Crystal record: Ca3GdAl8 (R3m)

The starting structure is Materials Project mp-1228401.

VASP relaxed the atoms and the lattice in PBE+U, with PBE PAW potentials (Al, Ca_pv, Gd), a 520 eV cutoff, Gaussian smearing of 0.1 eV, U = 6 eV on Gd f and 5×5×5 k-points along the computed cell's own vectors. The spins are collinear and spin–orbit coupling is left out, so no moment has an orbital part. An atom's moment is the part within a sphere round it, so the atoms' moments needn't add up to the cell's. In a test, a search of spin orders like the one below ended with antiparallel spins for three in four known antiferromagnets, and with parallel ones for seven in eight ferromagnets.

Computing times, on virtual CPUs of a shared Intel Xeon server
Method | k-points | Work | Runs | Total CPU time
PBE+U (VASP) | 5×5×5 | 1 cell of 24 atoms, relaxed | 8 | 9.6 h
A total includes any relaxation, mostly from another method's geometry, and further runs for band edges, spin states, other properties or references, whose cells and meshes can differ.

The PBE+U formation energy is against the pure elements, each relaxed by the same method, and has no fitted corrections. In a test on known compounds, such values lay typically 0.05 eV per atom from measured enthalpies, and over 0.18 in one case of ten. It doesn't show whether the crystal is stable against other compounds.

Property | Method and value
Net spin moment of the 24-atom cell | PBE+U gives 0.00 μB
Formation energy | PBE+U gives −0.372 eV/atom
Volume | PBE+U gives 21.21 Å³ per atom

In PBE+U the state given has antiparallel spins that cancel, and no gap or one of under 0.1 eV. Its spins started with sizes of 7 μB on Gd. The cell was doubled to hold this order. The crystal was first relaxed from a start with parallel spins, and two other patterns of signs were then tried at that geometry. The lower lay 4 meV per atom of Gd below the first state, so it was relaxed in its turn and is the one given. The first had parallel spins, with a net moment of 14.60 μB for this cell. So small a difference leaves the true order open. The relaxation kept the symmetry of the atoms and their starting spins. Any distortions of under 0.02 Å were then averaged out.

The crystal is trigonal (R3m). Its 24-atom cell in fractional coordinates:
a, b, c = 5.636, 5.636, 18.785 Å; α, β, γ = 90°, 98.63°, 120°
Al 0.5629 0.032 0.5949
Al 0.0626 0.7801 0.8427
Al 0.064 0.032 0.5949
Al 0.5602 0.7801 0.8427
Al 0.8123 0.9061 0.7184
Al 0.3125 0.6562 0.9687
Al 0.5629 0.5309 0.5949
Al 0.0626 0.2825 0.8427
Al 0.5629 0.532 0.0949
Al 0.0626 0.2801 0.3427
Al 0.064 0.532 0.0949
Al 0.5602 0.2801 0.3427
Al 0.8123 0.4061 0.2184
Al 0.3125 0.1562 0.4687
Al 0.5629 0.0309 0.0949
Al 0.0626 0.7825 0.3427
Ca 0.6251 0.3126 0.9377
Ca 0.9996 0.4998 0.4995
Ca 0.5001 0.2501 0.7502
Ca 0.6251 0.8126 0.4377
Ca 0.9996 0.9998 0.9995
Ca 0.5001 0.7501 0.2502
Gd 0.1251 0.5626 0.6877
Gd 0.1251 0.0626 0.1877

Spin moments in μB, in the same order of atoms:
PBE+U: 0.00 0.00 0.00 0.00 −0.01 0.00 0.00 0.00 0.00 0.00 0.00 0.00 0.01 0.00 0.00 0.00 0.00 0.00 0.02 0.00 0.00 −0.02 6.98 −6.98